Relaxed structures: KLaRuO4

The amount of N in strained KLaRuO4 was varied, by putting it in place of one O atom (next to 1 Ru) in cells of 35, 14 and 7 atoms. In each cell the atoms and the lattice normal to the strained plane relaxed.

KLaRuO4 (I4mm), under +3% of biaxial strain in the (001) plane, relaxed in PBEsol:
{"group": "I4mm", "cell": {"a": 3.97, "c": 12.274}, "sites": [["K", "2a", 0, 0, 0.6441], ["La", "2a", 0, 0, 0.3532], ["O", "2a", 0, 0, 0.171], ["O", "2a", 0, 0, 0.8424], ["O", "4b", 0, 0.5, 0.4918], ["Ru", "2a", 0, 0, 0.0057]]}

N substituting for O (next to 1 Ru) in KLaRuO4 (I4mm), under +3% of biaxial strain in the (001) plane, 5% N, relaxed in PBEsol:
{"group": "I4", "cell": {"a": 8.877, "c": 12.295}, "sites": [["K", "2a", 0, 0, 0.6467], ["K", "8c", 0.0994, 0.7037, 0.1436], ["La", "2a", 0, 0, 0.362], ["La", "8c", 0.1199, 0.6916, 0.8557], ["N", "2a", 0, 0, 0.85], ["O", "2a", 0, 0, 0.1471], ["O", "4b", 0, 0.5, 0.4942], ["O", "8c", 0.0782, 0.7237, 0.3438], ["O", "8c", 0.0986, 0.2129, 0.9741], ["O", "8c", 0.1037, 0.6938, 0.6736], ["O", "8c", 0.1048, 0.1948, 0.5034], ["Ru", "2a", 0, 0, 0.991], ["Ru", "8c", 0.0925, 0.6995, 0.5094]]}

N substituting for O (next to 1 Ru) in KLaRuO4 (I4mm), under +3% of biaxial strain in the (001) plane, 12.5% N, relaxed in PBEsol:
14
Lattice="-3.9697 -3.9697 0 3.9697 -3.9697 0 -1.9849 1.9849 6.1378" pbc="T T T"
Ru 0 -3.97 0.101
K 1.985 -1.985 1.741
K -1.985 -1.985 1.782
O 0 -3.97 2.103
O 0 0 2.068
O -1.985 -1.985 4.219
N 1.985 -1.985 4.274
La 0 0 4.327
La 0 -3.97 4.364
O -1.983 -3.951 6.037
O -3.951 -1.983 6.037
O -0.019 -1.986 6.037
O -1.986 -0.019 6.037
Ru 1.985 -1.985 6.115

N substituting for O (next to 1 Ru) in KLaRuO4 (I4mm), under +3% of biaxial strain in the (001) plane, 25% N, relaxed in PBEsol:
7
Lattice="-3.9697 0 0 0 -3.9697 0 -1.9849 -1.9849 6.1125" pbc="T T T"
K -1.985 -1.985 1.74
O -3.97 -3.97 2.044
N -1.985 -1.985 4.276
La -3.97 -3.97 4.351
O -1.985 -3.97 6.021
O -3.97 -1.985 6.021
Ru -1.985 -1.985 6.11
